Relaxed structures: CsScS2

In CsScS2, one Sc atom in 7 was replaced by Mg, Ti or Pb. All runs used one cell of 28 atoms, in which the atoms and the lattice relaxed.

Mg substituting for Sc in CsScS2 (R-3m), 1 in 7, relaxed in r2SCAN:
{"group": "R-3", "cell": {"a": 10.267, "c": 23.875}, "sites": [["Cs", "3a", 0, 0, 0], ["Cs", "18f", 0.0484, 0.8117, 0.6658], ["Mg", "3b", 0, 0, 0.5], ["S", "6c", 0, 0, 0.224], ["S", "18f", 0.0474, 0.8095, 0.8912], ["S", "18f", 0.0489, 0.8058, 0.4421], ["Sc", "18f", 0.0493, 0.8089, 0.1667]]}

Mg substituting for Sc in CsScS2 (R-3m), 1 in 7, relaxed in PBEsol:
{"group": "R-3", "cell": {"a": 10.136, "c": 23.495}, "sites": [["Cs", "3b", 0, 0, 0.5], ["Cs", "18f", 0.0485, 0.2367, 0.1658], ["Mg", "3a", 0, 0, 0], ["S", "6c", 0, 0, 0.2753], ["S", "18f", 0.0474, 0.2378, 0.3919], ["S", "18f", 0.0492, 0.2438, 0.9413], ["Sc", "18f", 0.0489, 0.2399, 0.6667]]}

Mg substituting for Sc in CsScS2 (R-3m), 1 in 7, relaxed in r2SCAN+rVV10:
{"group": "R-3", "cell": {"a": 10.194, "c": 23.8}, "sites": [["Cs", "3a", 0, 0, 0], ["Cs", "18f", 0.0483, 0.8115, 0.6659], ["Mg", "3b", 0, 0, 0.5], ["S", "6c", 0, 0, 0.2244], ["S", "18f", 0.0475, 0.8096, 0.8917], ["S", "18f", 0.0489, 0.8061, 0.4417], ["Sc", "18f", 0.0492, 0.8088, 0.1667]]}

Mg substituting for Sc in CsScS2 (R-3m), 1 in 7, relaxed in HSE06:
{"group": "R-3", "cell": {"a": 10.248, "c": 23.861}, "sites": [["Cs", "3b", 0, 0, 0.5], ["Cs", "18f", 0.0484, 0.2367, 0.1657], ["Mg", "3a", 0, 0, 0], ["S", "6c", 0, 0, 0.2761], ["S", "18f", 0.0475, 0.2379, 0.3913], ["S", "18f", 0.049, 0.2434, 0.9419], ["Sc", "18f", 0.0493, 0.2405, 0.6667]]}

Ti substituting for Sc in CsScS2 (R-3m), 1 in 7, spin-polarized, relaxed in r2SCAN:
{"group": "R-3", "cell": {"a": 10.224, "c": 23.843}, "sites": [["Cs", "3a", 0, 0, 0], ["Cs", "18f", 0.0462, 0.8087, 0.6665], ["S", "6c", 0, 0, 0.2246], ["S", "18f", 0.0462, 0.8131, 0.4432], ["S", "18f", 0.0483, 0.8097, 0.8914], ["Sc", "18f", 0.0487, 0.8094, 0.1666], ["Ti", "3b", 0, 0, 0.5]]}

Ti substituting for Sc in CsScS2 (R-3m), 1 in 7, spin-polarized, relaxed in PBEsol:
{"group": "R-3", "cell": {"a": 10.057, "c": 23.482}, "sites": [["Cs", "3b", 0, 0, 0.5], ["Cs", "18f", 0.0456, 0.2375, 0.167], ["S", "6c", 0, 0, 0.2746], ["S", "18f", 0.0454, 0.2298, 0.9424], ["S", "18f", 0.0482, 0.2388, 0.3922], ["Sc", "18f", 0.049, 0.2395, 0.6666], ["Ti", "3a", 0, 0, 0]]}

Ti substituting for Sc in CsScS2 (R-3m), 1 in 7, spin-polarized, relaxed in r2SCAN+rVV10:
{"group": "R-3", "cell": {"a": 10.158, "c": 23.741}, "sites": [["Cs", "3b", 0, 0, 0.5], ["Cs", "18f", 0.046, 0.2374, 0.1666], ["S", "6c", 0, 0, 0.275], ["S", "18f", 0.0462, 0.2329, 0.9428], ["S", "18f", 0.0483, 0.2386, 0.3918], ["Sc", "18f", 0.0486, 0.2392, 0.6666], ["Ti", "3a", 0, 0, 0]]}

Ti substituting for Sc in CsScS2 (R-3m), 1 in 7, spin-polarized, relaxed in HSE06:
{"group": "R-3", "cell": {"a": 10.233, "c": 23.745}, "sites": [["Cs", "3a", 0, 0, 0], ["Cs", "18f", 0.0462, 0.8086, 0.6665], ["S", "6c", 0, 0, 0.2246], ["S", "18f", 0.0463, 0.8128, 0.4432], ["S", "18f", 0.0484, 0.8098, 0.8913], ["Sc", "18f", 0.0486, 0.8094, 0.1667], ["Ti", "3b", 0, 0, 0.5]]}

Pb substituting for Sc in CsScS2 (R-3m), 1 in 7, spin-polarized, relaxed in r2SCAN:
{"group": "R-3", "cell": {"a": 10.39, "c": 23.904}, "sites": [["Cs", "3b", 0, 0, 0.5], ["Cs", "18f", 0.0525, 0.2373, 0.1649], ["Pb", "3a", 0, 0, 0], ["S", "6c", 0, 0, 0.2757], ["S", "18f", 0.046, 0.2371, 0.3911], ["S", "18f", 0.0527, 0.2562, 0.9408], ["Sc", "18f", 0.0432, 0.2328, 0.6664]]}

Pb substituting for Sc in CsScS2 (R-3m), 1 in 7, spin-polarized, relaxed in PBEsol:
{"group": "R-3", "cell": {"a": 10.266, "c": 23.498}, "sites": [["Cs", "3a", 0, 0, 0], ["Cs", "18f", 0.0525, 0.8155, 0.6646], ["Pb", "3b", 0, 0, 0.5], ["S", "6c", 0, 0, 0.2251], ["S", "18f", 0.0459, 0.8087, 0.8919], ["S", "18f", 0.053, 0.7956, 0.4401], ["Sc", "18f", 0.0429, 0.8106, 0.1664]]}

Pb substituting for Sc in CsScS2 (R-3m), 1 in 7, spin-polarized, relaxed in r2SCAN+rVV10:
{"group": "R-3", "cell": {"a": 10.323, "c": 23.795}, "sites": [["Cs", "3a", 0, 0, 0], ["Cs", "18f", 0.0526, 0.8154, 0.6649], ["Pb", "3b", 0, 0, 0.5], ["S", "6c", 0, 0, 0.2247], ["S", "18f", 0.0459, 0.8087, 0.8916], ["S", "18f", 0.0528, 0.7967, 0.4404], ["Sc", "18f", 0.0432, 0.8103, 0.1665]]}

Pb substituting for Sc in CsScS2 (R-3m), 1 in 7, spin-polarized, relaxed in HSE06:
{"group": "R-3", "cell": {"a": 10.388, "c": 23.808}, "sites": [["Cs", "3a", 0, 0, 0], ["Cs", "18f", 0.0521, 0.8147, 0.6649], ["Pb", "3b", 0, 0, 0.5], ["S", "6c", 0, 0, 0.2243], ["S", "18f", 0.0461, 0.809, 0.8911], ["S", "18f", 0.0524, 0.7971, 0.4409], ["Sc", "18f", 0.0432, 0.8103, 0.1665]]}
